Computed properties of InGe2TaTe8 (Cm)

The starting structure is that of ZrGeTe4 (Cmc2_1), with Zr replaced by equal parts of In and Ta in one ordered arrangement.

The geometry is from PBE+D3(BJ) (GPAW, 550 eV cutoff) under symmetry constraints. Single-point runs followed with r2SCAN (VASP).

Computing times, on virtual CPUs of a shared server
Method | k-points | One run
PBE+D3(BJ) (GPAW) | 9×9×3 | 7 min on 8 CPUs
r2SCAN (VASP) | 9×9×3 | not given
One run is the wall time to compute the 12-atom cell from scratch, at fixed geometry with those k-points, plus any analysis of its bands, orbitals and charges, which differs between methods.

The density of states is a broadened average over interpolated bands, and can be 20% or more from the value at the Fermi level itself. The k-mesh alone can make changes of about 3% in the density of states, so its trend here is hardly resolved.

{"space_group": "Cm (No. 8)", "abc_angstrom": [15.308, 3.918, 11.303], "angles": [90, 93.93, 90], "sites": [["Ge", "2a", 0.2406, 0, 0.4604], ["Ge", "2a", 0.7305, 0, 0.9736], ["In", "2a", 0.6742, 0, 0.7303], ["Te", "2a", 0.0307, 0, 0.7648], ["Te", "2a", 0.982, 0, 0.2321], ["Te", "2a", 0.0798, 0, 0.001], ["Te", "2a", 0.9059, 0, 0.4558], ["Te", "2a", 0.3131, 0, 0.6856], ["Te", "2a", 0.7177, 0, 0.2121], ["Te", "2a", 0.6199, 0, 0.4763], ["Te", "2a", 0.356, 0, 0.0117], ["Ta", "2a", 0.3495, 0, 0.2744]]}

Property | PBE+D3(BJ) | r2SCAN
Formation energy (eV/atom) | −0.131 | n/a
Volume per atom (Å³) | 28.18 | n/a
Density of states within 0.4 eV of E_F (states/eV per atom) | 0.33 | 0.27

It has no band gap in PBE+D3(BJ), and the states at the Fermi level are mainly Te p and Ta d. Local-orbital rev-vdW-DF2 in the program CP2K disagrees on the volume per atom, giving 30.82 Å³.